Relaxed structures: TiAlMo5

Hydrostatic pressure was applied to TiAlMo5. The atoms and the lattice relaxed at each pressure.

TiAlMo5 (Fmm2), relaxed in r2SCAN:
{"group": "Fmm2", "cell": {"a": 3.179, "b": 4.467, "c": 30.726}, "sites": [["Al", "4a", 0, 0, 0.0001], ["Mo", "4a", 0, 0, 0.2862], ["Mo", "4a", 0, 0, 0.4297], ["Mo", "4a", 0, 0, 0.5697], ["Mo", "4a", 0, 0, 0.7145], ["Mo", "4a", 0, 0, 0.858], ["Ti", "4a", 0, 0, 0.1417]]}

TiAlMo5 (Fmm2), relaxed in PBEsol:
{"group": "Fmm2", "cell": {"a": 3.151, "b": 4.441, "c": 30.563}, "sites": [["Al", "4a", 0, 0, 0.0002], ["Mo", "4a", 0, 0, 0.286], ["Mo", "4a", 0, 0, 0.4295], ["Mo", "4a", 0, 0, 0.5702], ["Mo", "4a", 0, 0, 0.7144], ["Mo", "4a", 0, 0, 0.8579], ["Ti", "4a", 0, 0, 0.1419]]}

TiAlMo5 (Fmm2), relaxed in HSE06:
{"group": "Fmm2", "cell": {"a": 3.162, "b": 4.458, "c": 30.575}, "sites": [["Al", "4a", 0, 0, 0], ["Mo", "4a", 0, 0, 0.2864], ["Mo", "4a", 0, 0, 0.4295], ["Mo", "4a", 0, 0, 0.5698], ["Mo", "4a", 0, 0, 0.7147], ["Mo", "4a", 0, 0, 0.858], ["Ti", "4a", 0, 0, 0.1416]]}

TiAlMo5 (Fmm2), relaxed in HSE12:
{"group": "Fmm2", "cell": {"a": 3.158, "b": 4.457, "c": 30.541}, "sites": [["Al", "4a", 0, 0, 0.9999], ["Mo", "4a", 0, 0, 0.2865], ["Mo", "4a", 0, 0, 0.4295], ["Mo", "4a", 0, 0, 0.5697], ["Mo", "4a", 0, 0, 0.7148], ["Mo", "4a", 0, 0, 0.858], ["Ti", "4a", 0, 0, 0.1416]]}

TiAlMo5 (Fmm2), at 1.5 GPa, relaxed in r2SCAN:
{"group": "Fmm2", "cell": {"a": 3.172, "b": 4.456, "c": 30.66}, "sites": [["Al", "4a", 0, 0, 0.0001], ["Mo", "4a", 0, 0, 0.2862], ["Mo", "4a", 0, 0, 0.4298], ["Mo", "4a", 0, 0, 0.5697], ["Mo", "4a", 0, 0, 0.7144], ["Mo", "4a", 0, 0, 0.8581], ["Ti", "4a", 0, 0, 0.1417]]}

TiAlMo5 (Fmm2), at 1.5 GPa, relaxed in PBEsol:
{"group": "Fmm2", "cell": {"a": 3.145, "b": 4.431, "c": 30.494}, "sites": [["Al", "4a", 0, 0, 0.0002], ["Mo", "4a", 0, 0, 0.286], ["Mo", "4a", 0, 0, 0.4296], ["Mo", "4a", 0, 0, 0.5702], ["Mo", "4a", 0, 0, 0.7143], ["Mo", "4a", 0, 0, 0.8579], ["Ti", "4a", 0, 0, 0.1418]]}

TiAlMo5 (Fmm2), at 1.5 GPa, relaxed in HSE06:
{"group": "Fmm2", "cell": {"a": 3.156, "b": 4.447, "c": 30.513}, "sites": [["Al", "4a", 0, 0, 0], ["Mo", "4a", 0, 0, 0.2864], ["Mo", "4a", 0, 0, 0.4296], ["Mo", "4a", 0, 0, 0.5698], ["Mo", "4a", 0, 0, 0.7146], ["Mo", "4a", 0, 0, 0.858], ["Ti", "4a", 0, 0, 0.1415]]}

TiAlMo5 (Fmm2), at 1.5 GPa, relaxed in HSE12:
{"group": "Fmm2", "cell": {"a": 3.152, "b": 4.445, "c": 30.483}, "sites": [["Al", "4a", 0, 0, 0], ["Mo", "4a", 0, 0, 0.2864], ["Mo", "4a", 0, 0, 0.4297], ["Mo", "4a", 0, 0, 0.5697], ["Mo", "4a", 0, 0, 0.7147], ["Mo", "4a", 0, 0, 0.858], ["Ti", "4a", 0, 0, 0.1415]]}

TiAlMo5 (Fmm2), at 3 GPa, relaxed in r2SCAN:
{"group": "Fmm2", "cell": {"a": 3.166, "b": 4.445, "c": 30.591}, "sites": [["Al", "4a", 0, 0, 0.0001], ["Mo", "4a", 0, 0, 0.2862], ["Mo", "4a", 0, 0, 0.43], ["Mo", "4a", 0, 0, 0.5697], ["Mo", "4a", 0, 0, 0.7143], ["Mo", "4a", 0, 0, 0.8581], ["Ti", "4a", 0, 0, 0.1416]]}

TiAlMo5 (Fmm2), at 3 GPa, relaxed in PBEsol:
{"group": "Fmm2", "cell": {"a": 3.138, "b": 4.421, "c": 30.427}, "sites": [["Al", "4a", 0, 0, 0.0003], ["Mo", "4a", 0, 0, 0.2859], ["Mo", "4a", 0, 0, 0.4297], ["Mo", "4a", 0, 0, 0.5702], ["Mo", "4a", 0, 0, 0.7142], ["Mo", "4a", 0, 0, 0.8579], ["Ti", "4a", 0, 0, 0.1418]]}

TiAlMo5 (Fmm2), at 3 GPa, relaxed in HSE06:
{"group": "Fmm2", "cell": {"a": 3.15, "b": 4.437, "c": 30.448}, "sites": [["Al", "4a", 0, 0, 0.0001], ["Mo", "4a", 0, 0, 0.2864], ["Mo", "4a", 0, 0, 0.4297], ["Mo", "4a", 0, 0, 0.5697], ["Mo", "4a", 0, 0, 0.7146], ["Mo", "4a", 0, 0, 0.8581], ["Ti", "4a", 0, 0, 0.1415]]}

TiAlMo5 (Fmm2), at 3 GPa, relaxed in HSE12:
{"group": "Fmm2", "cell": {"a": 3.147, "b": 4.434, "c": 30.421}, "sites": [["Al", "4a", 0, 0, 0], ["Mo", "4a", 0, 0, 0.2864], ["Mo", "4a", 0, 0, 0.4298], ["Mo", "4a", 0, 0, 0.5697], ["Mo", "4a", 0, 0, 0.7146], ["Mo", "4a", 0, 0, 0.8581], ["Ti", "4a", 0, 0, 0.1415]]}

TiAlMo5 (Fmm2), at 6 GPa, relaxed in r2SCAN:
{"group": "Fmm2", "cell": {"a": 3.154, "b": 4.425, "c": 30.459}, "sites": [["Al", "4a", 0, 0, 0.0002], ["Mo", "4a", 0, 0, 0.2861], ["Mo", "4a", 0, 0, 0.4302], ["Mo", "4a", 0, 0, 0.5697], ["Mo", "4a", 0, 0, 0.7141], ["Mo", "4a", 0, 0, 0.8582], ["Ti", "4a", 0, 0, 0.1415]]}

TiAlMo5 (Fmm2), at 6 GPa, relaxed in PBEsol:
{"group": "Fmm2", "cell": {"a": 3.126, "b": 4.402, "c": 30.299}, "sites": [["Al", "4a", 0, 0, 0.0004], ["Mo", "4a", 0, 0, 0.2859], ["Mo", "4a", 0, 0, 0.4299], ["Mo", "4a", 0, 0, 0.5701], ["Mo", "4a", 0, 0, 0.714], ["Mo", "4a", 0, 0, 0.858], ["Ti", "4a", 0, 0, 0.1417]]}

TiAlMo5 (Fmm2), at 6 GPa, relaxed in HSE06:
{"group": "Fmm2", "cell": {"a": 3.139, "b": 4.417, "c": 30.322}, "sites": [["Al", "4a", 0, 0, 0.0002], ["Mo", "4a", 0, 0, 0.2863], ["Mo", "4a", 0, 0, 0.4299], ["Mo", "4a", 0, 0, 0.5697], ["Mo", "4a", 0, 0, 0.7144], ["Mo", "4a", 0, 0, 0.8581], ["Ti", "4a", 0, 0, 0.1414]]}

TiAlMo5 (Fmm2), at 6 GPa, relaxed in HSE12:
{"group": "Fmm2", "cell": {"a": 3.136, "b": 4.414, "c": 30.301}, "sites": [["Al", "4a", 0, 0, 0.0001], ["Mo", "4a", 0, 0, 0.2864], ["Mo", "4a", 0, 0, 0.43], ["Mo", "4a", 0, 0, 0.5696], ["Mo", "4a", 0, 0, 0.7144], ["Mo", "4a", 0, 0, 0.8581], ["Ti", "4a", 0, 0, 0.1414]]}
